Relaxed structures: YScN2

The outermost plane of Y on both faces of a (100) film of YScN2 was replaced by Ga, In or La. The film has 20 atoms in its cell. They relaxed, at the in-plane lattice that an earlier step gave it.

A (100) film of YScN2, about 8 Å thick ({110} on the underlying cubic axes), relaxed in PBE (VASP):
20
Lattice="3.3561 0 0 0 9.4085 0 0 0 19.7122" pbc="T T F"
Y 1.678 7.988 6.532
N 1.678 1.524 6.572
Sc 1.678 3.577 6.759
N 1.678 5.818 6.757
N 0 8.143 8.038
Y 0 1.223 8.053
N 0 3.606 8.199
Sc 0 5.784 8.194
N 1.678 1.241 9.856
Sc 1.678 3.523 9.856
N 1.678 5.828 9.856
Y 1.678 8.174 9.856
N 0 3.606 11.513
Sc 0 5.784 11.518
Y 0 1.223 11.659
N 0 8.143 11.674
Sc 1.678 3.577 12.953
N 1.678 5.818 12.955
N 1.678 1.524 13.14
Y 1.678 7.988 13.181

A (100) film of YScN2, about 8 Å thick ({110} on the underlying cubic axes), with Ga for the outermost Y, relaxed in PBE (VASP):
20
Lattice="3.3561 0 0 0 9.4085 0 0 0 19.6488" pbc="T T F"
N 1.678 1.736 6.504
Sc 1.678 3.682 6.733
N 1.678 5.838 6.764
Ga 1.678 7.692 6.908
Y 0 1.191 7.818
N 0 8.138 8.039
N 0 3.617 8.194
Sc 0 5.759 8.27
N 1.678 1.218 9.824
Sc 1.678 3.361 9.824
N 1.678 5.889 9.824
Y 1.678 8.316 9.824
Sc 0 5.759 11.379
N 0 3.617 11.455
N 0 8.138 11.61
Y 0 1.191 11.83
Ga 1.678 7.692 12.741
Sc 1.678 3.682 12.916
N 1.678 5.838 12.885
N 1.678 1.736 13.145

A (100) film of YScN2, about 8 Å thick ({110} on the underlying cubic axes), with In for the outermost Y, relaxed in PBE (VASP):
20
Lattice="3.3561 0 0 0 9.4085 0 0 0 19.6488" pbc="T T F"
N 1.678 1.631 6.527
In 1.678 7.923 6.582
Sc 1.678 3.633 6.74
N 1.678 5.758 6.74
Y 0 1.173 7.953
N 0 8.144 8.146
N 0 3.609 8.178
Sc 0 5.798 8.205
N 1.678 1.261 9.824
Sc 1.678 3.468 9.824
N 1.678 5.815 9.824
Y 1.678 8.213 9.824
Sc 0 5.798 11.444
N 0 3.609 11.471
N 0 8.144 11.503
Y 0 1.173 11.696
Sc 1.678 3.633 12.909
N 1.678 5.758 12.909
N 1.678 1.631 13.122
In 1.678 7.923 13.066

A (100) film of YScN2, about 8 Å thick ({110} on the underlying cubic axes), with La for the outermost Y, relaxed in PBE (VASP):
20
Lattice="3.3561 0 0 0 9.4085 0 0 0 19.6488" pbc="T T F"
La 1.678 8.019 6.288
N 1.678 1.513 6.555
Sc 1.678 3.575 6.743
N 1.678 5.787 6.729
Y 0 1.224 8.047
N 0 8.137 8.009
N 0 3.607 8.175
Sc 0 5.796 8.17
N 1.678 1.241 9.824
Sc 1.678 3.546 9.824
N 1.678 5.82 9.824
Y 1.678 8.169 9.824
N 0 3.607 11.474
Sc 0 5.796 11.479
Y 0 1.224 11.602
N 0 8.137 11.64
Sc 1.678 3.575 12.906
N 1.678 5.787 12.92
N 1.678 1.513 13.094
La 1.678 8.019 13.361
